Relaxed structures: ScCuO2

A uniaxial stress strained ScCuO2 along [1-100]. Positive strain is tensile. The atoms and the rest of the lattice relaxed, so that the only stress is the imposed one.

ScCuO2 (P63/mmc), -1% uniaxial strain along [1-100], relaxed in r2SCAN (our DFT code):
{"group": "Cmcm", "cell": {"a": 3.224, "b": 5.515, "c": 11.375}, "sites": [["Cu", "4c", 0, 0.3337, 0.75], ["O", "8f", 0, 0.3341, 0.5898], ["Sc", "4a", 0, 0, 0]]}

ScCuO2 (P63/mmc), -1% uniaxial strain along [1-100], relaxed in PBEsol (our DFT code):
{"group": "Cmcm", "cell": {"a": 3.21, "b": 5.492, "c": 11.309}, "sites": [["Cu", "4c", 0, 0.3337, 0.75], ["O", "8f", 0, 0.3342, 0.5898], ["Sc", "4a", 0, 0, 0]]}

ScCuO2 (P63/mmc), -1% uniaxial strain along [1-100], relaxed in r2SCAN+D3(BJ)-ATM (our DFT code):
{"group": "Cmcm", "cell": {"a": 3.213, "b": 5.496, "c": 11.363}, "sites": [["Cu", "4c", 0, 0.3338, 0.75], ["O", "8f", 0, 0.3341, 0.59], ["Sc", "4a", 0, 0, 0]]}

ScCuO2 (P63/mmc), -1% uniaxial strain along [1-100], relaxed in LDA (CP2K):
{"group": "Cmcm", "cell": {"a": 3.176, "b": 5.434, "c": 11.268}, "sites": [["Cu", "4c", 0, 0.3337, 0.75], ["O", "8f", 0, 0.3342, 0.5895], ["Sc", "4a", 0, 0, 0]]}

ScCuO2 (P63/mmc), -2% uniaxial strain along [1-100], relaxed in r2SCAN (our DFT code):
{"group": "Cmcm", "cell": {"a": 3.232, "b": 5.459, "c": 11.398}, "sites": [["Cu", "4c", 0, 0.3342, 0.75], ["O", "8f", 0, 0.335, 0.5901], ["Sc", "4a", 0, 0, 0]]}

ScCuO2 (P63/mmc), -2% uniaxial strain along [1-100], relaxed in PBEsol (our DFT code):
{"group": "Cmcm", "cell": {"a": 3.218, "b": 5.437, "c": 11.333}, "sites": [["Cu", "4c", 0, 0.3342, 0.75], ["O", "8f", 0, 0.3351, 0.5901], ["Sc", "4a", 0, 0, 0]]}

ScCuO2 (P63/mmc), -2% uniaxial strain along [1-100], relaxed in r2SCAN+D3(BJ)-ATM (our DFT code):
{"group": "Cmcm", "cell": {"a": 3.221, "b": 5.441, "c": 11.386}, "sites": [["Cu", "4c", 0, 0.3343, 0.75], ["O", "8f", 0, 0.3351, 0.5902], ["Sc", "4a", 0, 0, 0]]}

ScCuO2 (P63/mmc), -2% uniaxial strain along [1-100], relaxed in LDA (CP2K):
{"group": "Cmcm", "cell": {"a": 3.184, "b": 5.379, "c": 11.293}, "sites": [["Cu", "4c", 0, 0.3342, 0.75], ["O", "8f", 0, 0.3352, 0.5898], ["Sc", "4a", 0, 0, 0]]}

ScCuO2 (P63/mmc), -3% uniaxial strain along [1-100], relaxed in r2SCAN (our DFT code):
{"group": "Cmcm", "cell": {"a": 3.241, "b": 5.404, "c": 11.421}, "sites": [["Cu", "4c", 0, 0.3349, 0.75], ["O", "8f", 0, 0.336, 0.5904], ["Sc", "4a", 0, 0, 0]]}

ScCuO2 (P63/mmc), -3% uniaxial strain along [1-100], relaxed in PBEsol (our DFT code):
{"group": "Cmcm", "cell": {"a": 3.227, "b": 5.381, "c": 11.357}, "sites": [["Cu", "4c", 0, 0.3349, 0.75], ["O", "8f", 0, 0.3362, 0.5903], ["Sc", "4a", 0, 0, 0]]}

ScCuO2 (P63/mmc), -3% uniaxial strain along [1-100], relaxed in r2SCAN+D3(BJ)-ATM (our DFT code):
{"group": "Cmcm", "cell": {"a": 3.23, "b": 5.385, "c": 11.41}, "sites": [["Cu", "4c", 0, 0.335, 0.75], ["O", "8f", 0, 0.3361, 0.5905], ["Sc", "4a", 0, 0, 0]]}

ScCuO2 (P63/mmc), -3% uniaxial strain along [1-100], relaxed in LDA (CP2K):
{"group": "Cmcm", "cell": {"a": 3.193, "b": 5.324, "c": 11.318}, "sites": [["Cu", "4c", 0, 0.3349, 0.75], ["O", "8f", 0, 0.3364, 0.5901], ["Sc", "4a", 0, 0, 0]]}

ScCuO2 (P63/mmc), -3% uniaxial strain along [1-100], other dimensions held, relaxed in r2SCAN (our DFT code):
{"group": "Cmcm", "cell": {"a": 3.216, "b": 5.404, "c": 11.351}, "sites": [["Cu", "4c", 0, 0.3346, 0.75], ["O", "8f", 0, 0.3356, 0.5903], ["Sc", "4a", 0, 0, 0]]}

ScCuO2 (P63/mmc), -3% uniaxial strain along [1-100], other dimensions held, relaxed in PBEsol (our DFT code):
{"group": "Cmcm", "cell": {"a": 3.203, "b": 5.381, "c": 11.284}, "sites": [["Cu", "4c", 0, 0.3345, 0.75], ["O", "8f", 0, 0.3358, 0.5903], ["Sc", "4a", 0, 0, 0]]}

ScCuO2 (P63/mmc), -3% uniaxial strain along [1-100], other dimensions held, relaxed in r2SCAN+D3(BJ)-ATM (our DFT code):
{"group": "Cmcm", "cell": {"a": 3.205, "b": 5.385, "c": 11.339}, "sites": [["Cu", "4c", 0, 0.3347, 0.75], ["O", "8f", 0, 0.3357, 0.5905], ["Sc", "4a", 0, 0, 0]]}

ScCuO2 (P63/mmc), -3% uniaxial strain along [1-100], other dimensions held, relaxed in LDA (CP2K):
{"group": "Cmcm", "cell": {"a": 3.169, "b": 5.324, "c": 11.243}, "sites": [["Cu", "4c", 0, 0.3346, 0.75], ["O", "8f", 0, 0.3359, 0.59], ["Sc", "4a", 0, 0, 0]]}
